Relaxed structures: SnGe6Pb

Biaxial strain was applied to SnGe6Pb in the (100) plane. Positive strain is tensile. Indices refer to the conventional cell of the ordered crystal (Pm). The atoms and the rest of the lattice relaxed, so that the only stress is the imposed one.

SnGe6Pb (Pm), -2% biaxial strain in the (100) plane, relaxed in PBE (VASP):
{"group": "Pm", "cell": {"a": 7.303, "b": 4.182, "c": 7.459, "beta": 108.88}, "sites": [["Ge", "1a", 0.5179, 0, 0.5093], ["Ge", "1a", 0.8755, 0, 0.6256], ["Ge", "1a", 0.979, 0, 0.99], ["Ge", "1b", 0.5196, 0.5, 0.9996], ["Ge", "1b", 0.8753, 0.5, 0.1256], ["Ge", "1b", 0.9862, 0.5, 0.4932], ["Pb", "1a", 0.372, 0, 0.1287], ["Sn", "1b", 0.3745, 0.5, 0.628]]}

SnGe6Pb (Pm), -1% biaxial strain in the (100) plane, relaxed in PBE (VASP):
{"group": "Pm", "cell": {"a": 7.377, "b": 4.225, "c": 7.429, "beta": 109.17}, "sites": [["Ge", "1a", 0.518, 0, 0.5098], ["Ge", "1a", 0.8747, 0, 0.625], ["Ge", "1a", 0.9791, 0, 0.9915], ["Ge", "1b", 0.5204, 0.5, 0.0008], ["Ge", "1b", 0.875, 0.5, 0.1255], ["Ge", "1b", 0.9867, 0.5, 0.4951], ["Pb", "1a", 0.3715, 0, 0.126], ["Sn", "1b", 0.3746, 0.5, 0.6262]]}

SnGe6Pb (Pm), +1% biaxial strain in the (100) plane, relaxed in PBE (VASP):
{"group": "Pm", "cell": {"a": 7.38, "b": 4.31, "c": 7.526, "beta": 109.71}, "sites": [["Ge", "1a", 0.5118, 0, 0.5185], ["Ge", "1a", 0.624, 0, 0.8734], ["Ge", "1a", 0.994, 0, 0.9802], ["Ge", "1b", 0.0029, 0.5, 0.5214], ["Ge", "1b", 0.1244, 0.5, 0.8741], ["Ge", "1b", 0.4974, 0.5, 0.9872], ["Pb", "1a", 0.1223, 0, 0.3713], ["Sn", "1b", 0.6231, 0.5, 0.3741]]}

SnGe6Pb (Pm), +2% biaxial strain in the (100) plane, relaxed in PBE (VASP):
{"group": "Pm", "cell": {"a": 7.359, "b": 4.353, "c": 7.601, "beta": 109.94}, "sites": [["Ge", "1a", 0.5127, 0, 0.5187], ["Ge", "1a", 0.6233, 0, 0.8727], ["Ge", "1a", 0.9948, 0, 0.9804], ["Ge", "1b", 0.0042, 0.5, 0.5219], ["Ge", "1b", 0.124, 0.5, 0.8736], ["Ge", "1b", 0.4983, 0.5, 0.9876], ["Pb", "1a", 0.1206, 0, 0.3709], ["Sn", "1b", 0.622, 0.5, 0.3741]]}

SnGe6Pb (Pm), +2% biaxial strain in the (100) plane, other dimensions held, relaxed in PBE (VASP):
{"group": "Pm", "cell": {"a": 7.42, "b": 4.353, "c": 7.601, "beta": 109.83}, "sites": [["Ge", "1a", 0.5123, 0, 0.5185], ["Ge", "1a", 0.6236, 0, 0.8729], ["Ge", "1a", 0.9941, 0, 0.9803], ["Ge", "1b", 0.0034, 0.5, 0.5214], ["Ge", "1b", 0.124, 0.5, 0.8735], ["Ge", "1b", 0.4975, 0.5, 0.9874], ["Pb", "1a", 0.122, 0, 0.3715], ["Sn", "1b", 0.623, 0.5, 0.3745]]}
